Relaxed structures: Pt2Se3Te

One point defect at a time was put into Pt2Se3Te: Se vacancy (site 3 of 3); Pt vacancy (next to 4 Se and 2 Te). The perfect cell has 24 atoms. Its lattice was held, and the atoms relaxed.

A neutral Se vacancy (site 3 of 3) in Pt2Se3Te (Pm), 24-atom cell, relaxed in r2SCAN+D3(BJ):
23
Lattice="-5.1628 0 6.5944 5.1913 0 6.6175 -5.1771 7.6338 -0.0115" pbc="T T T"
Se -3.904 5.725 2.195
Pt -5.161 3.823 3.329
Pt -0.001 3.794 3.34
Pt -5.161 7.628 3.329
Se -6.446 5.725 4.322
Se -1.137 5.725 4.382
Se -1.265 1.839 4.451
Se -3.793 0.029 5.426
Se 1.384 3.788 5.438
Se -3.83 3.834 5.529
Se -3.83 7.617 5.529
Pt -5.153 1.914 6.567
Pt 0.025 1.903 6.578
Pt -5.168 5.725 6.551
Pt 0.105 5.725 6.561
Te -6.521 3.857 7.726
Te -1.385 3.857 7.692
Te -6.521 7.594 7.726
Te -1.385 7.594 7.692
Se -3.935 1.925 8.804
Se 1.242 1.892 8.815
Pt 0.013 0.023 9.946
Se -1.251 1.978 11.057

A neutral Se vacancy (site 3 of 3) in Pt2Se3Te (Pm), 24-atom cell, relaxed in rVV10:
23
Lattice="-5.2013 0 6.7455 5.2353 0 6.7732 -5.2183 7.8134 -0.0138" pbc="T T T"
Se -3.92 5.86 2.241
Pt -5.207 3.914 3.404
Pt 0.008 3.887 3.416
Pt -5.207 7.806 3.404
Se -6.519 5.86 4.421
Se -1.152 5.86 4.477
Se -1.303 1.867 4.564
Se -3.806 0.033 5.546
Se -3.841 3.924 5.649
Se 1.412 3.874 5.56
Se -3.841 7.797 5.649
Pt 0.03 1.945 6.734
Pt -5.189 1.962 6.72
Pt -5.195 5.86 6.698
Pt 0.105 5.86 6.712
Te -1.411 3.94 7.866
Te -6.572 3.956 7.91
Te -6.572 7.764 7.91
Te -1.411 7.78 7.866
Se 1.273 1.938 9.024
Se -3.945 1.969 9.01
Pt 0.025 0.02 10.175
Se -1.286 2.04 11.323

A neutral Pt vacancy (next to 4 Se and 2 Te) in Pt2Se3Te (Pm), 24-atom cell, relaxed in r2SCAN+D3(BJ) (doubtful: the cell, or its vacuum, may be too small for this result):
23
Lattice="-5.1628 0 6.5944 5.1913 0 6.6175 -5.1771 7.6338 -0.0115" pbc="T T T"
Se -3.554 5.725 2.562
Pt -5.041 3.825 3.345
Pt -0.105 3.825 3.309
Pt -5.041 7.625 3.345
Se -1.577 5.725 4.158
Se -1.241 1.845 4.39
Se -6.349 5.725 4.387
Se -9.232 7.469 5.542
Se 1.384 0.027 5.563
Se -3.793 3.79 5.552
Se 1.122 3.982 5.565
Pt -5.13 1.898 6.558
Pt 0.047 1.918 6.569
Pt -5.15 5.725 6.571
Te -1.43 0.048 7.631
Te -6.607 3.769 7.619
Te -1.111 4.034 7.604
Te -1.111 7.417 7.604
Se 1.281 1.832 8.819
Se -3.896 1.985 8.808
Se -3.993 5.725 8.812
Pt -5.268 7.625 9.903
Se -1.226 1.972 10.996

A neutral Pt vacancy (next to 4 Se and 2 Te) in Pt2Se3Te (Pm), 24-atom cell, relaxed in rVV10 (doubtful: the cell, or its vacuum, may be too small for this result):
23
Lattice="-5.2013 0 6.7455 5.2353 0 6.7732 -5.2183 7.8134 -0.0138" pbc="T T T"
Se -3.609 5.86 2.625
Pt -5.112 3.913 3.432
Pt -0.073 3.914 3.376
Pt -5.112 7.807 3.432
Se -1.55 5.86 4.271
Se -1.271 1.912 4.493
Se -6.457 5.86 4.508
Se 1.229 4.02 5.645
Se -9.208 7.7 5.617
Se 1.402 0.034 5.691
Se -3.816 3.873 5.677
Pt -5.169 1.929 6.706
Pt 0.049 1.978 6.719
Pt -5.19 5.86 6.721
Te -1.448 0.049 7.808
Te -6.667 3.857 7.794
Te -1.203 4.085 7.821
Te -1.203 7.635 7.821
Se 1.314 1.892 9.02
Se -3.904 2.015 9.006
Se -3.972 5.86 8.997
Pt -5.275 7.806 10.122
Se -1.254 1.994 11.252
